Relaxed structures: SnSb2Se2Te2

In a sheet of SnSb2Se2Te2, every Sn atom was replaced by Ge or Pb. Each began in the structure of SnSb2Se2Te2, and the atoms and the in-plane lattice relaxed within its symmetry.

A sheet of SnSb2Se2Te2, relaxed in LDA (VASP):
7
Lattice="4.1446 0 0 -2.0723 3.5893 0 0 0 23.5534" pbc="T T F"
Te 0 0 6.536
Sb 2.072 1.196 8.257
Se 0 2.393 10.036
Sb 0 0 11.768
Se 2.072 1.196 13.284
Sn 0 2.393 15.352
Te 0 0 16.992

A sheet of GeSb2Se2Te2, relaxed in LDA (VASP):
7
Lattice="4.0553 0 0 -2.0276 3.512 0 0 0 23.4536" pbc="T T F"
Te 0 0 6.423
Sb 2.028 1.171 8.197
Se 0 2.341 10.013
Sb 0 0 11.822
Se 2.028 1.171 13.36
Ge 0 2.341 15.288
Te 0 0 16.746

A sheet of PbSb2Se2Te2, relaxed in LDA (VASP):
7
Lattice="4.1644 0 0 -2.0822 3.6065 0 0 0 23.6943" pbc="T T F"
Te 0 0 6.566
Sb 2.082 1.202 8.281
Se 0 2.404 10.043
Sb 0 0 11.768
Se 2.082 1.202 13.264
Pb 0 2.404 15.526
Te 0 0 17.236

A sheet of GeSb2Se2Te2, held on the lattice of SnSb2Se2Te2, relaxed in LDA (VASP):
7
Lattice="4.1439 0 0 -2.0719 3.5887 0 0 0 23.5534" pbc="T T F"
Te 0 0 6.604
Sb 2.072 1.196 8.335
Se 0 2.392 10.108
Sb 0 0 11.871
Se 2.072 1.196 13.357
Ge 0 2.392 15.266
Te 0 0 16.684
